Relaxed structures: CoPtNiSi3

One point defect at a time was put into CoPtNiSi3: Si vacancy (next to 1 Co, 3 Ni, 3 Pt and 3 Si); Pt-on-Ni antisite; Pt vacancy. The perfect cell has 24 atoms. Its lattice was held, and the atoms relaxed.

A neutral Si vacancy (next to 1 Co, 3 Ni, 3 Pt and 3 Si) in CoPtNiSi3 (R3m), 24-atom cell, relaxed in r2SCAN:
{"group": "R3m", "cell": {"a": 7.437, "c": 20.249}, "sites": [["Co", "3a", 0, 0, 0.9923], ["Co", "9b", 0.1694, 0.3388, 0.3219], ["Ni", "3a", 0, 0, 0.505], ["Ni", "9b", 0.0103, 0.5051, 0.5072], ["Pt", "3a", 0, 0, 0.3837], ["Pt", "9b", 0.167, 0.334, 0.7175], ["Si", "3a", 0, 0, 0.6174], ["Si", "3a", 0, 0, 0.8839], ["Si", "9b", 0.0039, 0.502, 0.8792], ["Si", "9b", 0.167, 0.334, 0.4509], ["Si", "9b", 0.1682, 0.3363, 0.9563]]}

A neutral Si vacancy (next to 1 Co, 3 Ni, 3 Pt and 3 Si) in CoPtNiSi3 (R3m), 24-atom cell, relaxed in PBEsol:
{"group": "R3m", "cell": {"a": 7.428, "c": 20.193}, "sites": [["Co", "3a", 0, 0, 0.5069], ["Co", "9b", 0.0045, 0.5023, 0.5113], ["Ni", "3a", 0, 0, 0.9945], ["Ni", "9b", 0.172, 0.344, 0.3263], ["Pt", "3a", 0, 0, 0.1163], ["Pt", "9b", 0.0002, 0.5001, 0.1162], ["Si", "3a", 0, 0, 0.6159], ["Si", "3a", 0, 0, 0.8811], ["Si", "9b", 0.0003, 0.5001, 0.3834], ["Si", "9b", 0.0023, 0.5012, 0.8762], ["Si", "9b", 0.1691, 0.3382, 0.9545]]}

A neutral Pt-on-Ni antisite in CoPtNiSi3 (R3m), 24-atom cell, relaxed in r2SCAN:
{"group": "R3m", "cell": {"a": 7.437, "c": 20.249}, "sites": [["Co", "3a", 0, 0, 0.4868], ["Co", "9b", 0.0036, 0.5018, 0.4891], ["Ni", "9b", 0.1667, 0.3334, 0.3396], ["Pt", "3a", 0, 0, 0.0086], ["Pt", "3a", 0, 0, 0.8805], ["Pt", "9b", 0.1688, 0.3377, 0.2169], ["Si", "3a", 0, 0, 0.1287], ["Si", "3a", 0, 0, 0.3785], ["Si", "3a", 0, 0, 0.6207], ["Si", "9b", 0.0025, 0.5013, 0.1219], ["Si", "9b", 0.0156, 0.5078, 0.3821], ["Si", "9b", 0.1739, 0.3478, 0.9492]]}

A neutral Pt-on-Ni antisite in CoPtNiSi3 (R3m), 24-atom cell, relaxed in PBEsol:
{"group": "R3m", "cell": {"a": 7.428, "c": 20.193}, "sites": [["Co", "3a", 0, 0, 0.5133], ["Co", "9b", 0.1688, 0.3375, 0.8439], ["Ni", "9b", 0.1667, 0.3335, 0.3273], ["Pt", "3a", 0, 0, 0.1185], ["Pt", "3a", 0, 0, 0.9902], ["Pt", "9b", 0.0043, 0.5021, 0.1168], ["Si", "3a", 0, 0, 0.3809], ["Si", "3a", 0, 0, 0.6217], ["Si", "3a", 0, 0, 0.8698], ["Si", "9b", 0.0129, 0.5065, 0.3851], ["Si", "9b", 0.1679, 0.3358, 0.2107], ["Si", "9b", 0.1751, 0.3501, 0.9514]]}

A neutral Pt vacancy in CoPtNiSi3 (R3m), 24-atom cell, relaxed in r2SCAN:
{"group": "R3m", "cell": {"a": 7.437, "c": 20.249}, "sites": [["Co", "3a", 0, 0, 0.4866], ["Co", "9b", 0.0064, 0.5032, 0.4905], ["Ni", "3a", 0, 0, 0.0037], ["Ni", "9b", 0.1668, 0.3335, 0.339], ["Pt", "9b", 0.167, 0.334, 0.2162], ["Si", "3a", 0, 0, 0.1247], ["Si", "3a", 0, 0, 0.3775], ["Si", "3a", 0, 0, 0.6206], ["Si", "9b", 0.0002, 0.5001, 0.1208], ["Si", "9b", 0.0011, 0.5005, 0.6218], ["Si", "9b", 0.1667, 0.3335, 0.7128]]}

A neutral Pt vacancy in CoPtNiSi3 (R3m), 24-atom cell, relaxed in PBEsol:
{"group": "R3m", "cell": {"a": 7.428, "c": 20.193}, "sites": [["Co", "3a", 0, 0, 0.5133], ["Co", "9b", 0.1711, 0.3422, 0.8419], ["Ni", "3a", 0, 0, 0.9956], ["Ni", "9b", 0.0003, 0.5001, 0.9944], ["Pt", "9b", 0.0012, 0.5006, 0.1173], ["Si", "3a", 0, 0, 0.3809], ["Si", "3a", 0, 0, 0.6228], ["Si", "3a", 0, 0, 0.8735], ["Si", "9b", 0.1667, 0.3333, 0.9535], ["Si", "9b", 0.1669, 0.3338, 0.2119], ["Si", "9b", 0.1681, 0.3363, 0.7137]]}
